Relaxed structures: Sr2NiO3F

In Sr2NiO3F, every Sr atom was replaced by Ca, Ba or Pb. Each began in the structure of Sr2NiO3F, and the atoms and the lattice relaxed within its symmetry.

Ca2NiO3F (P4/nmm), spin-polarized, relaxed in PBEsol:
{"group": "P4/nmm", "origin": 2, "cell": {"a": 3.624, "c": 12.448}, "sites": [["Ca", "2c", 0.25, 0.25, 0.6227], ["Ca", "2c", 0.25, 0.25, 0.8969], ["F", "2c", 0.25, 0.25, 0.439], ["Ni", "2c", 0.25, 0.25, 0.2299], ["O", "2c", 0.25, 0.25, 0.0769], ["O", "4f", 0.25, 0.75, 0.2574]]}

Ca2NiO3F (P4/nmm), spin-polarized, relaxed in r2SCAN+rVV10:
{"group": "P4/nmm", "origin": 2, "cell": {"a": 3.629, "c": 12.452}, "sites": [["Ca", "2c", 0.25, 0.25, 0.6222], ["Ca", "2c", 0.25, 0.25, 0.8976], ["F", "2c", 0.25, 0.25, 0.438], ["Ni", "2c", 0.25, 0.25, 0.232], ["O", "2c", 0.25, 0.25, 0.0782], ["O", "4f", 0.25, 0.75, 0.2581]]}

Ca2NiO3F (P4/nmm), spin-polarized, relaxed in HSE06:
{"group": "P4/nmm", "origin": 2, "cell": {"a": 3.621, "c": 12.642}, "sites": [["Ca", "2c", 0.25, 0.25, 0.6224], ["Ca", "2c", 0.25, 0.25, 0.9007], ["F", "2c", 0.25, 0.25, 0.4394], ["Ni", "2c", 0.25, 0.25, 0.2329], ["O", "2c", 0.25, 0.25, 0.079], ["O", "4f", 0.25, 0.75, 0.2589]]}

Ba2NiO3F (P4/nmm), spin-polarized, relaxed in PBEsol:
{"group": "P4/nmm", "origin": 2, "cell": {"a": 3.843, "c": 14.067}, "sites": [["Ba", "2c", 0.25, 0.25, 0.6242], ["Ba", "2c", 0.25, 0.25, 0.8959], ["F", "2c", 0.25, 0.25, 0.4294], ["Ni", "2c", 0.25, 0.25, 0.2231], ["O", "2c", 0.25, 0.25, 0.0877], ["O", "4f", 0.25, 0.75, 0.2463]]}

Ba2NiO3F (P4/nmm), spin-polarized, relaxed in r2SCAN+rVV10:
{"group": "P4/nmm", "origin": 2, "cell": {"a": 3.868, "c": 14.081}, "sites": [["Ba", "2c", 0.25, 0.25, 0.6232], ["Ba", "2c", 0.25, 0.25, 0.8964], ["F", "2c", 0.25, 0.25, 0.428], ["Ni", "2c", 0.25, 0.25, 0.2254], ["O", "2c", 0.25, 0.25, 0.0893], ["O", "4f", 0.25, 0.75, 0.2472]]}

Ba2NiO3F (P4/nmm), spin-polarized, relaxed in HSE06:
{"group": "P4/nmm", "origin": 2, "cell": {"a": 3.874, "c": 14.269}, "sites": [["Ba", "2c", 0.25, 0.25, 0.6244], ["Ba", "2c", 0.25, 0.25, 0.8972], ["F", "2c", 0.25, 0.25, 0.429], ["Ni", "2c", 0.25, 0.25, 0.2259], ["O", "2c", 0.25, 0.25, 0.0895], ["O", "4f", 0.25, 0.75, 0.2475]]}

Pb2NiO3F (P4/nmm), spin-polarized, unstable to distortion according to a learned potential, relaxed in PBEsol (doubtful):
{"group": "P4/nmm", "origin": 2, "cell": {"a": 3.854, "c": 12.896}, "sites": [["F", "2c", 0.25, 0.25, 0.3929], ["Ni", "2c", 0.25, 0.25, 0.2355], ["O", "2c", 0.25, 0.25, 0.0918], ["O", "4f", 0.25, 0.75, 0.2478], ["Pb", "2c", 0.25, 0.25, 0.6327], ["Pb", "2c", 0.25, 0.25, 0.899]]}

Pb2NiO3F (P4/nmm), spin-polarized, unstable to distortion according to a learned potential, relaxed in r2SCAN+rVV10:
{"group": "P4/nmm", "origin": 2, "cell": {"a": 3.819, "c": 13.071}, "sites": [["F", "2c", 0.25, 0.25, 0.3991], ["Ni", "2c", 0.25, 0.25, 0.2354], ["O", "2c", 0.25, 0.25, 0.0875], ["O", "4f", 0.25, 0.75, 0.2509], ["Pb", "2c", 0.25, 0.25, 0.6286], ["Pb", "2c", 0.25, 0.25, 0.9006]]}

Pb2NiO3F (P4/nmm), spin-polarized, unstable to distortion according to a learned potential, relaxed in HSE06:
{"group": "P4/nmm", "origin": 2, "cell": {"a": 3.789, "c": 13.678}, "sites": [["F", "2c", 0.25, 0.25, 0.3938], ["Ni", "2c", 0.25, 0.25, 0.2311], ["O", "2c", 0.25, 0.25, 0.0831], ["O", "4f", 0.25, 0.75, 0.2469], ["Pb", "2c", 0.25, 0.25, 0.6358], ["Pb", "2c", 0.25, 0.25, 0.9039]]}

Ca2NiO3F (P4/nmm), held on the lattice of Sr2NiO3F, spin-polarized, relaxed in r2SCAN:
{"group": "P4/nmm", "origin": 2, "cell": {"a": 3.737, "c": 13.314}, "sites": [["Ca", "2c", 0.25, 0.25, 0.6272], ["Ca", "2c", 0.25, 0.25, 0.8999], ["F", "2c", 0.25, 0.25, 0.4386], ["Ni", "2c", 0.25, 0.25, 0.228], ["O", "2c", 0.25, 0.25, 0.0799], ["O", "4f", 0.25, 0.75, 0.2546]]}

Ca2NiO3F (P4/nmm), held on the lattice of Sr2NiO3F, spin-polarized, relaxed in PBEsol:
{"group": "P4/nmm", "origin": 2, "cell": {"a": 3.712, "c": 13.244}, "sites": [["Ca", "2c", 0.25, 0.25, 0.6273], ["Ca", "2c", 0.25, 0.25, 0.8989], ["F", "2c", 0.25, 0.25, 0.4392], ["Ni", "2c", 0.25, 0.25, 0.2263], ["O", "2c", 0.25, 0.25, 0.0786], ["O", "4f", 0.25, 0.75, 0.2542]]}

Ca2NiO3F (P4/nmm), held on the lattice of Sr2NiO3F, spin-polarized, relaxed in r2SCAN+rVV10:
{"group": "P4/nmm", "origin": 2, "cell": {"a": 3.723, "c": 13.252}, "sites": [["Ca", "2c", 0.25, 0.25, 0.6266], ["Ca", "2c", 0.25, 0.25, 0.8997], ["F", "2c", 0.25, 0.25, 0.4386], ["Ni", "2c", 0.25, 0.25, 0.2283], ["O", "2c", 0.25, 0.25, 0.0798], ["O", "4f", 0.25, 0.75, 0.255]]}

Ca2NiO3F (P4/nmm), held on the lattice of Sr2NiO3F, spin-polarized, relaxed in HSE06:
{"group": "P4/nmm", "origin": 2, "cell": {"a": 3.713, "c": 13.448}, "sites": [["Ca", "2c", 0.25, 0.25, 0.6271], ["Ca", "2c", 0.25, 0.25, 0.9035], ["F", "2c", 0.25, 0.25, 0.4385], ["Ni", "2c", 0.25, 0.25, 0.2297], ["O", "2c", 0.25, 0.25, 0.0806], ["O", "4f", 0.25, 0.75, 0.2562]]}
